Computed properties of Zr3NiLiCuAl3 (P-62c)

This crystal was modelled from Zr3NiCu2Al3 (P-62m) by replacing 50% of the Cu by Li in an ordered pattern.

The geometry is from r2SCAN (VASP, 520 eV cutoff) under symmetry constraints. Single-point runs followed with TASK (VASP). Values from PBEsol (VASP) and the machine-learned potential MACE-MPA-0 follow a separate relaxation.

Computing times, on virtual CPUs of a shared Intel Xeon server
Method | k-points | One run
r2SCAN (VASP) | 6×6×4 | not given
r2SCAN (GPAW) | 6×6×4 | 8.4 min on 8 CPUs
PBEsol (VASP) | 6×6×4 | not given
TASK (VASP) | 6×6×4 | not given
MACE-MPA-0 | n/a | under 1 s on 1 CPU
One run is the wall time to compute the 18-atom cell from scratch, at fixed geometry with those k-points, plus any analysis of its bands, orbitals and charges, which differs between methods.

The properties listed below are for a state with no moment on Ni. TASK is a meta-GGA for band gaps, whose exchange depends strongly on the kinetic energy density, with LDA correlation. The density of states is a broadened average over interpolated bands, and can be 20% or more from the value at the Fermi level itself.

Method | Formation energy (eV/atom) | Volume per atom (Å³) | Bulk modulus (GPa) | Density of states within 0.4 eV of E_F (states/eV per atom)
r2SCAN | −0.427 | 16.56 | n/a | 0.56
PBEsol | −0.397 | 16.23 | n/a | 0.64
MACE-MPA-0 | −0.398 | 16.54 | 110 | n/a
TASK | n/a | n/a | n/a | 0.50

It has no band gap in r2SCAN.

At 0 K, MACE-MPA-0 finds no imaginary vibration in a supercell of 72 atoms. Its r2SCAN energy of mixing from Zr3NiCu2Al3 and Zr3NiLi2Al3 in the P-62m structure is +8 meV/atom.

The crystal is hexagonal (P-62c). Its primitive cell in POSCAR format:
Zr3NiLiCuAl3
1.0
6.5372 0 0
-3.2686 5.6614 0
0 0 8.052
Al Ni Li Cu Zr
6 2 2 2 6
Direct
0.0053 0.242 0.25
0.9947 0.2367 0.75
0.2367 0.9947 0.25
0.242 0.0053 0.75
0.758 0.7633 0.25
0.7633 0.758 0.75
0 0 0
0 0 0.5
0.6667 0.3333 0.25
0.3333 0.6667 0.75
0.6667 0.3333 0.75
0.3333 0.6667 0.25
0 0.5963 0
0 0.5963 0.5
0.5963 0 0
0.5963 0 0.5
0.4037 0.4037 0
0.4037 0.4037 0.5